Relaxed structures: La4IrO7

In La4IrO7, one La atom in 12 (8-fold site) was replaced by Ba or Nd. All runs used one cell of 36 atoms, in which the atoms and the lattice relaxed.

La4IrO7 (C2/m), relaxed in HSE06:
{"group": "C2/m", "cell": {"a": 13.527, "b": 3.926, "c": 9.514, "beta": 132.8}, "sites": [["Ir", "2a", 0, 0, 0], ["La", "4i", 0.0853, 0.5, 0.3903], ["La", "4i", 0.2496, 0, 0.8388], ["O", "2b", 0, 0.5, 0], ["O", "4i", 0.0929, 0, 0.8978], ["O", "4i", 0.1265, 0.5, 0.6883], ["O", "4i", 0.2044, 0, 0.5565]]}

La4IrO7 (C2/m), relaxed in HSE12s:
{"group": "C2/m", "cell": {"a": 13.514, "b": 3.917, "c": 9.496, "beta": 132.89}, "sites": [["Ir", "2a", 0, 0, 0], ["La", "4i", 0.0852, 0.5, 0.3902], ["La", "4i", 0.2499, 0, 0.8395], ["O", "2b", 0, 0.5, 0], ["O", "4i", 0.0925, 0, 0.8975], ["O", "4i", 0.1267, 0.5, 0.6888], ["O", "4i", 0.2049, 0, 0.5572]]}

Ba substituting for La (8-fold site) in La4IrO7 (C2/m), 1 in 12, relaxed in r2SCAN:
36
Lattice="-6.9069 -5.8605 -0.0221 -6.9069 5.8605 -0.0221 -0.3389 5.8605 -7.0447" pbc="T T T"
Ir -7.24 3.907 -7.039
O -7.261 5.861 -7.001
Ir -7.24 7.814 -7.039
O -9.153 3.866 -6.373
O -9.153 7.855 -6.373
O -2.251 5.861 -6.335
La -4.819 1.956 -5.925
La -11.726 3.904 -5.947
La -4.798 5.861 -5.899
O -10.9 5.861 -5.021
O -10.998 1.948 -4.869
O -4.091 3.913 -4.847
La -8.622 1.962 -4.333
La -1.715 3.899 -4.311
La -8.622 5.861 -4.297
O -6.151 2.059 -4.09
O -13.058 3.801 -4.112
O -6.068 5.861 -3.962
O -8.23 0 -3.16
O -1.158 1.961 -3.087
O -8.065 3.899 -3.109
La -12.445 1.97 -2.818
La -5.539 3.891 -2.796
Ba -5.568 0 -2.666
O -3.002 0 -2.192
O -10.08 1.973 -2.191
O -3.173 3.887 -2.169
La -9.377 0 -1.173
La -9.318 3.909 -1.165
La -2.411 1.951 -1.143
O -11.907 0 -0.785
O -4.956 -1.972 -0.627
O -4.956 1.972 -0.627
O -6.898 -3.906 -0.039
O -6.898 3.906 -0.039
Ir -6.901 5.861 -0.038

Ba substituting for La (8-fold site) in La4IrO7 (C2/m), 1 in 12, relaxed in PBEsol:
36
Lattice="-6.8323 -5.8169 -0.0327 -6.8323 5.8169 -0.0327 -0.3463 5.8169 -6.9793" pbc="T T T"
Ir -7.171 3.877 -6.984
O -7.193 5.817 -6.951
Ir -7.171 7.756 -6.984
O -9.075 3.841 -6.325
O -2.248 5.817 -6.276
O -9.075 7.793 -6.325
La -4.772 1.94 -5.883
La -11.604 3.877 -5.916
La -4.754 5.817 -5.86
O -10.799 5.817 -4.978
O -10.896 1.935 -4.836
O -4.064 3.882 -4.804
La -8.537 1.948 -4.3
La -1.705 3.869 -4.267
La -8.532 5.817 -4.268
O -6.096 2.039 -4.059
O -12.929 3.778 -4.092
O -6.015 5.817 -3.938
O -8.137 0 -3.141
O -1.142 1.945 -3.057
O -7.974 3.872 -3.089
La -12.317 1.955 -2.815
La -5.485 3.862 -2.782
Ba -5.51 0 -2.658
O -2.97 0 -2.181
O -9.965 1.959 -2.199
O -3.133 3.858 -2.166
La -9.278 0 -1.172
La -9.223 3.88 -1.162
La -2.39 1.937 -1.129
O -11.769 0 -0.797
O -4.894 -1.957 -0.634
O -4.894 1.957 -0.634
O -6.825 -3.878 -0.047
O -6.825 3.878 -0.047
Ir -6.828 5.817 -0.047

Ba substituting for La (8-fold site) in La4IrO7 (C2/m), 1 in 12, relaxed in HSE06:
36
Lattice="-6.8734 -5.8309 -0.0072 -6.8734 5.8309 -0.0072 -0.3219 5.8309 -7.0919" pbc="T T T"
Ir -7.191 3.899 -7.074
Ir -7.191 7.763 -7.074
O -7.209 5.831 -7.037
O -9.101 3.826 -6.442
O -2.247 5.831 -6.39
O -9.101 7.835 -6.442
La -11.664 3.889 -5.954
La -4.791 1.942 -5.947
La -4.754 5.831 -5.922
O -10.822 5.831 -5.03
O -10.941 1.944 -4.865
O -4.068 3.887 -4.857
La -8.582 1.953 -4.318
La -1.708 3.878 -4.311
La -8.575 5.831 -4.27
O -6.114 2.038 -4.104
O -12.988 3.792 -4.111
O -6.024 5.831 -3.979
O -8.192 0 -3.16
O -1.141 1.95 -3.101
O -8.015 3.881 -3.109
La -12.367 1.963 -2.84
La -5.493 3.868 -2.833
Ba -5.534 0 -2.678
O -2.983 0 -2.207
O -10.02 1.971 -2.204
O -3.147 3.86 -2.197
La -9.345 0 -1.173
La -9.263 3.891 -1.154
La -2.389 1.94 -1.147
O -11.829 0 -0.749
O -4.926 -1.962 -0.583
O -4.926 1.962 -0.583
O -6.863 -3.887 -0.021
O -6.863 3.887 -0.021
Ir -6.868 5.831 -0.025

Ba substituting for La (8-fold site) in La4IrO7 (C2/m), 1 in 12, relaxed in HSE12s:
36
Lattice="-6.8586 -5.8282 -0.0049 -6.8586 5.8282 -0.0049 -0.319 5.8282 -7.0585" pbc="T T T"
Ir -7.174 3.903 -7.039
O -7.19 5.828 -6.998
Ir -7.174 7.753 -7.039
O -9.069 3.811 -6.402
O -9.069 7.846 -6.402
O -2.238 5.828 -6.349
La -4.783 1.943 -5.923
La -11.641 3.885 -5.928
La -4.746 5.828 -5.896
O -10.787 5.828 -5.026
O -10.921 1.943 -4.843
O -4.062 3.886 -4.838
La -8.564 1.952 -4.295
La -1.705 3.876 -4.29
La -8.55 5.828 -4.248
O -6.1 2.033 -4.084
O -12.959 3.795 -4.089
O -6.008 5.828 -3.958
O -8.175 0 -3.139
O -1.135 1.946 -3.082
O -7.994 3.882 -3.087
La -12.337 1.963 -2.817
La -5.478 3.865 -2.812
Ba -5.523 0 -2.665
O -2.979 0 -2.19
O -9.994 1.969 -2.185
O -3.135 3.859 -2.18
La -9.322 0 -1.156
La -2.382 1.94 -1.135
La -9.24 3.888 -1.14
O -11.809 0 -0.757
O -4.928 -1.975 -0.588
O -4.928 1.975 -0.588
O -6.849 -3.894 -0.02
O -6.849 3.894 -0.02
Ir -6.854 5.828 -0.025
